Computed properties of HfW3Si3Ge (Pm)

This crystal was modelled from HfTi3Si3Ge (Pm; itself made from TiSi by substitution) by replacing Ti by W.

VASP relaxed the cell in PBE, with PBE PAW potentials (Si, Ge_d, Hf_pv, W_sv), a 500 eV cutoff, Gaussian smearing of 0.1 eV. A copy was also relaxed with the machine-learned potential PET-OMat-S.

Computing times, on virtual CPUs of a shared server
Method | k-points | One run
PBE (VASP) | 8×10×6 | 2.3 min on 6 CPUs
r2SCAN (VASP) | 8×10×6 | 10 min on 2 CPUs
PET-OMat-S | n/a | 1.5 s on 1 CPU
One run is the wall time to compute the 8-atom cell from scratch, at fixed geometry with those k-points, plus any analysis of its bands, orbitals and charges, which differs between methods.

The cell's proportions changed by 27% as it relaxed. The density of states is a broadened average over interpolated bands, and can be 20% or more from the value at the Fermi level itself.

data_HfW3Si3Ge
_symmetry_space_group_name_H-M 'Pm'
_symmetry_Int_Tables_number 6
_cell_length_a 4.884
_cell_length_b 4.209
_cell_length_c 5.986
_cell_angle_alpha 90
_cell_angle_beta 92.1
_cell_angle_gamma 90
loop_
_atom_site_label
_atom_site_fract_x
_atom_site_fract_y
_atom_site_fract_z
Si1 0.3409 0 0.8151
Si2 0.5354 0 0.2733
Si3 0.0506 0.5 0.7088
W1 0.0535 0 0.4342
W2 0.351 0.5 0.0646
W3 0.8466 0 0.9269
Ge1 0.867 0.5 0.2036
Hf1 0.5491 0.5 0.5735

Property | PBE | PET-OMat-S
Formation energy (eV/atom) | −0.100 | −0.093
Volume per atom (Å³) | 15.37 | 15.34
Bulk modulus (GPa) | n/a | 196
Density of states at E_F (states/eV per atom) | 0.44 | n/a

It has no band gap in PBE, and the states at the Fermi level are mainly W d.

At 0 K, PET-OMat-S finds no imaginary vibration in a supercell of 64 atoms.